Relaxed structures: Ir4PdAuZn6

A uniaxial stress strained Ir4PdAuZn6 along [001]. Positive strain is tensile. The atoms and the rest of the lattice relaxed, so that the only stress is the imposed one.

Ir4PdAuZn6 (I4/mmm), relaxed in vdW-DF3-opt2 (Quantum ESPRESSO):
{"group": "I4/mmm", "cell": {"a": 4.312, "c": 17.991}, "sites": [["Au", "2b", 0, 0, 0.5], ["Ir", "4e", 0, 0, 0.1674], ["Ir", "4e", 0, 0, 0.3329], ["Pd", "2a", 0, 0, 0], ["Zn", "4d", 0, 0.5, 0.25], ["Zn", "8g", 0, 0.5, 0.088]]}

Ir4PdAuZn6 (I4/mmm), relaxed in r2SCAN+SOC (our DFT code):
{"group": "I4/mmm", "cell": {"a": 4.303, "c": 17.983}, "sites": [["Au", "2b", 0, 0, 0.5], ["Ir", "4e", 0, 0, 0.1675], ["Ir", "4e", 0, 0, 0.333], ["Pd", "2a", 0, 0, 0], ["Zn", "4d", 0, 0.5, 0.25], ["Zn", "8g", 0, 0.5, 0.0881]]}

Ir4PdAuZn6 (I4/mmm), -1% uniaxial strain along [001], relaxed in r2SCAN (our DFT code):
{"group": "I4/mmm", "cell": {"a": 4.325, "c": 17.769}, "sites": [["Au", "2b", 0, 0, 0.5], ["Ir", "4e", 0, 0, 0.1675], ["Ir", "4e", 0, 0, 0.333], ["Pd", "2a", 0, 0, 0], ["Zn", "4d", 0, 0.5, 0.25], ["Zn", "8g", 0, 0.5, 0.0884]]}

Ir4PdAuZn6 (I4/mmm), -1% uniaxial strain along [001], relaxed in PBEsol (our DFT code):
{"group": "I4/mmm", "cell": {"a": 4.304, "c": 17.703}, "sites": [["Au", "2b", 0, 0, 0.5], ["Ir", "4e", 0, 0, 0.1674], ["Ir", "4e", 0, 0, 0.333], ["Pd", "2a", 0, 0, 0], ["Zn", "4d", 0, 0.5, 0.25], ["Zn", "8g", 0, 0.5, 0.0876]]}

Ir4PdAuZn6 (I4/mmm), -1% uniaxial strain along [001], relaxed in HSE06 (our DFT code):
{"group": "I4/mmm", "cell": {"a": 4.339, "c": 17.804}, "sites": [["Au", "2b", 0, 0, 0.5], ["Ir", "4e", 0, 0, 0.1678], ["Ir", "4e", 0, 0, 0.333], ["Pd", "2a", 0, 0, 0], ["Zn", "4d", 0, 0.5, 0.25], ["Zn", "8g", 0, 0.5, 0.0893]]}

Ir4PdAuZn6 (I4/mmm), -1% uniaxial strain along [001], relaxed in HSEsol (our DFT code):
{"group": "I4/mmm", "cell": {"a": 4.297, "c": 17.628}, "sites": [["Au", "2b", 0, 0, 0.5], ["Ir", "4e", 0, 0, 0.1676], ["Ir", "4e", 0, 0, 0.3331], ["Pd", "2a", 0, 0, 0], ["Zn", "4d", 0, 0.5, 0.25], ["Zn", "8g", 0, 0.5, 0.0887]]}

Ir4PdAuZn6 (I4/mmm), +1% uniaxial strain along [001], relaxed in r2SCAN (our DFT code):
{"group": "I4/mmm", "cell": {"a": 4.292, "c": 18.128}, "sites": [["Au", "2b", 0, 0, 0.5], ["Ir", "4e", 0, 0, 0.1677], ["Ir", "4e", 0, 0, 0.3326], ["Pd", "2a", 0, 0, 0], ["Zn", "4d", 0, 0.5, 0.25], ["Zn", "8g", 0, 0.5, 0.0886]]}

Ir4PdAuZn6 (I4/mmm), +1% uniaxial strain along [001], relaxed in PBEsol (our DFT code):
{"group": "I4/mmm", "cell": {"a": 4.271, "c": 18.061}, "sites": [["Au", "2b", 0, 0, 0.5], ["Ir", "4e", 0, 0, 0.1675], ["Ir", "4e", 0, 0, 0.3327], ["Pd", "2a", 0, 0, 0], ["Zn", "4d", 0, 0.5, 0.25], ["Zn", "8g", 0, 0.5, 0.0878]]}

Ir4PdAuZn6 (I4/mmm), +1% uniaxial strain along [001], relaxed in HSE06 (our DFT code):
{"group": "I4/mmm", "cell": {"a": 4.308, "c": 18.164}, "sites": [["Au", "2b", 0, 0, 0.5], ["Ir", "4e", 0, 0, 0.168], ["Ir", "4e", 0, 0, 0.3326], ["Pd", "2a", 0, 0, 0], ["Zn", "4d", 0, 0.5, 0.25], ["Zn", "8g", 0, 0.5, 0.0895]]}

Ir4PdAuZn6 (I4/mmm), +1% uniaxial strain along [001], relaxed in HSEsol (our DFT code):
{"group": "I4/mmm", "cell": {"a": 4.266, "c": 17.984}, "sites": [["Au", "2b", 0, 0, 0.5], ["Ir", "4e", 0, 0, 0.1679], ["Ir", "4e", 0, 0, 0.3327], ["Pd", "2a", 0, 0, 0], ["Zn", "4d", 0, 0.5, 0.25], ["Zn", "8g", 0, 0.5, 0.0889]]}

Ir4PdAuZn6 (I4/mmm), +2% uniaxial strain along [001], relaxed in r2SCAN (our DFT code):
{"group": "I4/mmm", "cell": {"a": 4.276, "c": 18.308}, "sites": [["Au", "2b", 0, 0, 0.5], ["Ir", "4e", 0, 0, 0.1677], ["Ir", "4e", 0, 0, 0.3325], ["Pd", "2a", 0, 0, 0], ["Zn", "4d", 0, 0.5, 0.25], ["Zn", "8g", 0, 0.5, 0.0887]]}

Ir4PdAuZn6 (I4/mmm), +2% uniaxial strain along [001], relaxed in PBEsol (our DFT code):
{"group": "I4/mmm", "cell": {"a": 4.254, "c": 18.24}, "sites": [["Au", "2b", 0, 0, 0.5], ["Ir", "4e", 0, 0, 0.1675], ["Ir", "4e", 0, 0, 0.3326], ["Pd", "2a", 0, 0, 0], ["Zn", "4d", 0, 0.5, 0.25], ["Zn", "8g", 0, 0.5, 0.0879]]}

Ir4PdAuZn6 (I4/mmm), +2% uniaxial strain along [001], relaxed in vdW-DF3-opt2 (Quantum ESPRESSO):
{"group": "I4/mmm", "cell": {"a": 4.279, "c": 18.351}, "sites": [["Au", "2b", 0, 0, 0.5], ["Ir", "4e", 0, 0, 0.1675], ["Ir", "4e", 0, 0, 0.3326], ["Pd", "2a", 0, 0, 0], ["Zn", "4d", 0, 0.5, 0.25], ["Zn", "8g", 0, 0.5, 0.0881]]}

Ir4PdAuZn6 (I4/mmm), +2% uniaxial strain along [001], relaxed in r2SCAN+SOC (our DFT code):
{"group": "I4/mmm", "cell": {"a": 4.269, "c": 18.343}, "sites": [["Au", "2b", 0, 0, 0.5], ["Ir", "4e", 0, 0, 0.1675], ["Ir", "4e", 0, 0, 0.3327], ["Pd", "2a", 0, 0, 0], ["Zn", "4d", 0, 0.5, 0.25], ["Zn", "8g", 0, 0.5, 0.0883]]}

Ir4PdAuZn6 (I4/mmm), +2% uniaxial strain along [001], relaxed in HSE06 (our DFT code):
{"group": "I4/mmm", "cell": {"a": 4.292, "c": 18.344}, "sites": [["Au", "2b", 0, 0, 0.5], ["Ir", "4e", 0, 0, 0.1681], ["Ir", "4e", 0, 0, 0.3324], ["Pd", "2a", 0, 0, 0], ["Zn", "4d", 0, 0.5, 0.25], ["Zn", "8g", 0, 0.5, 0.0896]]}

Ir4PdAuZn6 (I4/mmm), +2% uniaxial strain along [001], relaxed in HSEsol (our DFT code):
{"group": "I4/mmm", "cell": {"a": 4.25, "c": 18.162}, "sites": [["Au", "2b", 0, 0, 0.5], ["Ir", "4e", 0, 0, 0.168], ["Ir", "4e", 0, 0, 0.3326], ["Pd", "2a", 0, 0, 0], ["Zn", "4d", 0, 0.5, 0.25], ["Zn", "8g", 0, 0.5, 0.089]]}

Ir4PdAuZn6 (I4/mmm), +2% uniaxial strain along [001], other dimensions held, relaxed in r2SCAN (our DFT code):
{"group": "I4/mmm", "cell": {"a": 4.309, "c": 18.308}, "sites": [["Au", "2b", 0, 0, 0.5], ["Ir", "4e", 0, 0, 0.1678], ["Ir", "4e", 0, 0, 0.3324], ["Pd", "2a", 0, 0, 0], ["Zn", "4d", 0, 0.5, 0.25], ["Zn", "8g", 0, 0.5, 0.0892]]}

Ir4PdAuZn6 (I4/mmm), +2% uniaxial strain along [001], other dimensions held, relaxed in PBEsol (our DFT code):
{"group": "I4/mmm", "cell": {"a": 4.288, "c": 18.24}, "sites": [["Au", "2b", 0, 0, 0.5], ["Ir", "4e", 0, 0, 0.1676], ["Ir", "4e", 0, 0, 0.3326], ["Pd", "2a", 0, 0, 0], ["Zn", "4d", 0, 0.5, 0.25], ["Zn", "8g", 0, 0.5, 0.0883]]}

Ir4PdAuZn6 (I4/mmm), +2% uniaxial strain along [001], other dimensions held, relaxed in HSE06 (our DFT code):
{"group": "I4/mmm", "cell": {"a": 4.323, "c": 18.344}, "sites": [["Au", "2b", 0, 0, 0.5], ["Ir", "4e", 0, 0, 0.1682], ["Ir", "4e", 0, 0, 0.3324], ["Pd", "2a", 0, 0, 0], ["Zn", "4d", 0, 0.5, 0.25], ["Zn", "8g", 0, 0.5, 0.0901]]}

Ir4PdAuZn6 (I4/mmm), +2% uniaxial strain along [001], other dimensions held, relaxed in HSEsol (our DFT code):
{"group": "I4/mmm", "cell": {"a": 4.281, "c": 18.162}, "sites": [["Au", "2b", 0, 0, 0.5], ["Ir", "4e", 0, 0, 0.1681], ["Ir", "4e", 0, 0, 0.3325], ["Pd", "2a", 0, 0, 0], ["Zn", "4d", 0, 0.5, 0.25], ["Zn", "8g", 0, 0.5, 0.0894]]}
